Relaxed structures: AgCuCoSn

Shear strain was applied to AgCuCoSn between [010] and [100]. The strain is the decrease of the right angle between them, in hundredths of a radian. Indices refer to the conventional cell of the ordered crystal (Pmm2). On the tetragonal axes of the simpler crystal in which Cu and Ag aren't told apart, [010] is of the type <100> and [100] is of the type <100>. Only the atoms relaxed in the strained cells.

AgCuCoSn (Pmm2), +1.5% shear strain between [010] and [100], relaxed in PBEsol (VASP):
{"group": "P2", "cell": {"a": 3.969, "b": 7.355, "c": 4.008, "beta": 90.86}, "sites": [["Ag", "1c", 0.5, 0.7411, 0], ["Ag", "1d", 0.5, 0.0076, 0.5], ["Co", "1b", 0, 0.2607, 0.5], ["Co", "1c", 0.5, 0.2609, 0], ["Cu", "1a", 0, 0.4805, 0], ["Cu", "1b", 0, 0.7362, 0.5], ["Sn", "1a", 0, 0.04, 0], ["Sn", "1d", 0.5, 0.473, 0.5]]}

AgCuCoSn (Pmm2), +3% shear strain between [010] and [100], relaxed in PBEsol (VASP):
{"group": "P2", "cell": {"a": 3.969, "b": 7.355, "c": 4.008, "beta": 91.72}, "sites": [["Ag", "1c", 0.5, 0.741, 0], ["Ag", "1d", 0.5, 0.0076, 0.5], ["Co", "1b", 0, 0.2607, 0.5], ["Co", "1c", 0.5, 0.2609, 0], ["Cu", "1a", 0, 0.4805, 0], ["Cu", "1b", 0, 0.7362, 0.5], ["Sn", "1a", 0, 0.04, 0], ["Sn", "1d", 0.5, 0.473, 0.5]]}

AgCuCoSn (Pmm2), +4.5% shear strain between [010] and [100], relaxed in PBEsol (VASP):
{"group": "P2", "cell": {"a": 3.97, "b": 7.355, "c": 4.009, "beta": 92.58}, "sites": [["Ag", "1c", 0.5, 0.741, 0], ["Ag", "1d", 0.5, 0.0076, 0.5], ["Co", "1b", 0, 0.2608, 0.5], ["Co", "1c", 0.5, 0.261, 0], ["Cu", "1a", 0, 0.4803, 0], ["Cu", "1b", 0, 0.7362, 0.5], ["Sn", "1a", 0, 0.0401, 0], ["Sn", "1d", 0.5, 0.4731, 0.5]]}
